Relaxed structures: PbBiVO5

A uniaxial stress strained PbBiVO5 along [001]. Positive strain is tensile. The atoms and the rest of the lattice relaxed, so that the only stress is the imposed one.

PbBiVO5 (P-1), relaxed in r2SCAN (doubtful: two programs disagree under PBEsol):
{"group": "P-1", "cell": {"a": 5.861, "b": 7.132, "c": 7.186, "alpha": 105.65, "beta": 111.28, "gamma": 99.28}, "sites": [["Bi", "2i", 0.4092, 0.7441, 0.9652], ["O", "2i", 0.0426, 0.4003, 0.2017], ["O", "2i", 0.0584, 0.2337, 0.6414], ["O", "2i", 0.2588, 0.9949, 0.961], ["O", "2i", 0.3634, 0.6779, 0.6216], ["O", "2i", 0.3713, 0.7918, 0.2885], ["Pb", "2i", 0.1681, 0.1124, 0.3196], ["V", "2i", 0.1752, 0.6542, 0.3648]]}

PbBiVO5 (P-1), -0.5% uniaxial strain along [001], relaxed in r2SCAN (doubtful: two programs disagree under PBEsol):
{"group": "P-1", "cell": {"a": 5.909, "b": 7.124, "c": 7.146, "alpha": 104.95, "beta": 111.3, "gamma": 99.91}, "sites": [["Bi", "2i", 0.4087, 0.7444, 0.9669], ["O", "2i", 0.0413, 0.4023, 0.2026], ["O", "2i", 0.0497, 0.2304, 0.633], ["O", "2i", 0.259, 0.9927, 0.9536], ["O", "2i", 0.3674, 0.6727, 0.6224], ["O", "2i", 0.373, 0.7937, 0.2904], ["Pb", "2i", 0.1649, 0.1143, 0.3227], ["V", "2i", 0.1783, 0.6547, 0.3678]]}

PbBiVO5 (P-1), -0.5% uniaxial strain along [001], relaxed in PBEsol (doubtful: two programs disagree under PBEsol):
{"group": "P-1", "cell": {"a": 5.779, "b": 7.121, "c": 7.138, "alpha": 105.39, "beta": 112.23, "gamma": 98.44}, "sites": [["Bi", "2i", 0.416, 0.7451, 0.9721], ["O", "2i", 0.042, 0.3994, 0.1982], ["O", "2i", 0.0794, 0.2403, 0.6562], ["O", "2i", 0.2573, 0.9979, 0.9703], ["O", "2i", 0.3574, 0.6801, 0.6231], ["O", "2i", 0.3681, 0.7939, 0.2911], ["Pb", "2i", 0.179, 0.1132, 0.3176], ["V", "2i", 0.1653, 0.6528, 0.3606]]}

PbBiVO5 (P-1), -1% uniaxial strain along [001], relaxed in r2SCAN (doubtful: two programs disagree under PBEsol):
{"group": "P-1", "cell": {"a": 5.938, "b": 7.111, "c": 7.119, "alpha": 104.43, "beta": 100.31, "gamma": 111.36}, "sites": [["Bi", "2i", 0.4091, 0.9688, 0.7447], ["O", "2i", 0.0404, 0.2022, 0.4038], ["O", "2i", 0.0456, 0.6293, 0.2287], ["O", "2i", 0.2593, 0.9493, 0.9913], ["O", "2i", 0.3684, 0.6228, 0.6691], ["O", "2i", 0.3741, 0.2919, 0.7955], ["Pb", "2i", 0.1636, 0.3245, 0.116], ["V", "2i", 0.1793, 0.3691, 0.6549]]}

PbBiVO5 (P-1), -1% uniaxial strain along [001], relaxed in PBEsol (doubtful: two programs disagree under PBEsol):
{"group": "P-1", "cell": {"a": 5.815, "b": 7.103, "c": 7.111, "alpha": 104.83, "beta": 99.02, "gamma": 112.07}, "sites": [["Bi", "2i", 0.4148, 0.9729, 0.7451], ["O", "2i", 0.0409, 0.199, 0.4007], ["O", "2i", 0.0698, 0.6472, 0.2366], ["O", "2i", 0.2572, 0.965, 0.9963], ["O", "2i", 0.3621, 0.6242, 0.6752], ["O", "2i", 0.3707, 0.2933, 0.7955], ["Pb", "2i", 0.1761, 0.3195, 0.1136], ["V", "2i", 0.1689, 0.3638, 0.653]]}

PbBiVO5 (P-1), -1.5% uniaxial strain along [001], relaxed in r2SCAN (doubtful: two programs disagree under PBEsol):
{"group": "P-1", "cell": {"a": 5.961, "b": 7.075, "c": 7.116, "alpha": 103.95, "beta": 100.63, "gamma": 111.44}, "sites": [["Bi", "2i", 0.4097, 0.9706, 0.745], ["O", "2i", 0.0395, 0.2014, 0.4052], ["O", "2i", 0.0431, 0.6269, 0.2275], ["O", "2i", 0.2595, 0.9461, 0.9901], ["O", "2i", 0.3686, 0.623, 0.6659], ["O", "2i", 0.3749, 0.2934, 0.7973], ["Pb", "2i", 0.1628, 0.3257, 0.1175], ["V", "2i", 0.1795, 0.3698, 0.6551]]}

PbBiVO5 (P-1), -1.5% uniaxial strain along [001], relaxed in PBEsol (doubtful: two programs disagree under PBEsol):
{"group": "P-1", "cell": {"a": 5.844, "b": 7.067, "c": 7.102, "alpha": 104.33, "beta": 99.48, "gamma": 111.98}, "sites": [["Bi", "2i", 0.4142, 0.9739, 0.7452], ["O", "2i", 0.04, 0.1992, 0.4019], ["O", "2i", 0.0627, 0.6405, 0.234], ["O", "2i", 0.2572, 0.9608, 0.995], ["O", "2i", 0.3652, 0.625, 0.6709], ["O", "2i", 0.3729, 0.2953, 0.7971], ["Pb", "2i", 0.1741, 0.321, 0.1143], ["V", "2i", 0.1714, 0.3662, 0.653]]}

PbBiVO5 (P-1), -1.5% uniaxial strain along [001], other dimensions held, relaxed in r2SCAN (doubtful: two programs disagree under PBEsol):
{"group": "P-1", "cell": {"a": 5.847, "b": 7.078, "c": 7.125, "alpha": 105.43, "beta": 99.47, "gamma": 110.99}, "sites": [["Bi", "2i", 0.413, 0.9691, 0.7443], ["O", "2i", 0.0428, 0.1928, 0.401], ["O", "2i", 0.062, 0.6451, 0.2348], ["O", "2i", 0.2589, 0.9603, 0.9938], ["O", "2i", 0.3571, 0.6185, 0.6713], ["O", "2i", 0.3748, 0.2922, 0.7974], ["Pb", "2i", 0.1695, 0.3199, 0.1149], ["V", "2i", 0.172, 0.3609, 0.6531]]}

PbBiVO5 (P-1), -1.5% uniaxial strain along [001], other dimensions held, relaxed in PBEsol (doubtful: two programs disagree under PBEsol):
{"group": "P-1", "cell": {"a": 5.733, "b": 7.07, "c": 7.125, "alpha": 105.66, "beta": 98.11, "gamma": 112.12}, "sites": [["Bi", "2i", 0.4209, 0.9751, 0.7453], ["O", "2i", 0.0447, 0.1898, 0.3989], ["O", "2i", 0.0928, 0.6679, 0.2462], ["O", "2i", 0.2572, 0.9722, 0.9982], ["O", "2i", 0.3477, 0.6194, 0.6788], ["O", "2i", 0.3679, 0.2923, 0.798], ["Pb", "2i", 0.1823, 0.3176, 0.1166], ["V", "2i", 0.1591, 0.3541, 0.6515]]}
